Crystal record: Sr4Fe3F14 (P-62m)

The starting structure is that of Sr4Zn3F14 (P-62m), with Zn replaced by Fe.

Method
VASP relaxed the atoms and the lattice in PBE+U, with PBE PAW potentials (F, Fe_pv, Sr_sv), a 520 eV cutoff, Gaussian smearing of 0.05 eV, U = 5.3 eV on Fe d and 4×4×3 k-points along the computed cell's own vectors. r2SCAN was run once at that geometry, with no U, from the same starting spins. The spins are collinear and spin–orbit coupling is left out, so no moment has an orbital part. An atom's moment is the part within a sphere round it, so the atoms' moments needn't add up to the cell's. In a test, such moments on V to Ni lay typically 0.2 to 0.4 μB from measured ordered moments. In a test, a search of spin orders like the one below ended with antiparallel spins for three in four known antiferromagnets, and with parallel ones for seven in eight ferromagnets.

Computing times, on virtual CPUs of a shared Intel Xeon server
Method | k-points | Work | Runs | Total CPU time
PBE+U (VASP) | 4×4×3 | 1 cell of 21 atoms, relaxed | 4 | 2.3 h
r2SCAN (VASP) | 4×4×3 | 1 cell of 21 atoms, fixed geometry | 1 | 57 min
A total includes any relaxation, mostly from another method's geometry, and further runs for band edges, spin states, other properties or references, whose cells and meshes can differ.

A machine-learned potential finds that the relaxed structure, once disturbed, distorts and gains about 9 meV per atom or more. The PBE+U formation energy is against the pure elements, each relaxed by the same method but with no U on Fe. It includes the fitted corrections of Wang et al. (2021) that the Materials Project uses: −0.462 eV for each F and −2.256 eV for each Fe. In a test on known compounds, such values lay typically 0.05 eV per atom from measured enthalpies, and over 0.18 in one case of ten. It doesn't show whether the crystal is stable against other compounds.

Structure
The crystal is hexagonal, P-62m (No. 189), with a = 6.972 Å, c = 7.227 Å. These and the sites are of the conventional cell, and the computed one has 21 atoms.

Element | Site | Position | Spin moment in PBE+U (μB) | Spin moment in r2SCAN (μB)
F | 3f | 0, 0.2341, 0 | 0.03 | 0.04
F | 6i | 0, 0.6023, 0.2723 | 0.03 | 0.05
F | 2c | 1/3, 2/3, 0 | 0.05 | 0.08
F | 3g | 0, 0.2629, 1/2 | 0.00 | 0.00
Fe | 3f | 0, 0.5364, 0 | 3.77 | 3.68
Sr | 2d | 1/3, 2/3, 1/2 | 0.00 | 0.00
Sr | 2e | 0, 0, 0.2626 | 0.00 | 0.00

Results
Net spin moment of the 21-atom cell: PBE+U gives 12.00 μB, r2SCAN gives 12.00 μB
Formation energy: PBE+U gives −3.501 eV/atom
Volume: PBE+U gives 14.49 Å³ per atom

In PBE+U the state given has parallel spins, and a gap at the computed k-points. Its spins started with sizes of 5 μB on Fe. The crystal was first relaxed from a start with parallel spins, and one other pattern of signs was then tried at that geometry. The first state is the one given. The other had antiparallel spins that don't cancel, with a net moment of 4.00 μB for this cell, and lay within 1 meV per atom of Fe of it, above or below. So small a difference leaves the true order open. The relaxation kept the symmetry of the atoms and their starting spins. Any distortions of under 0.02 Å were then averaged out.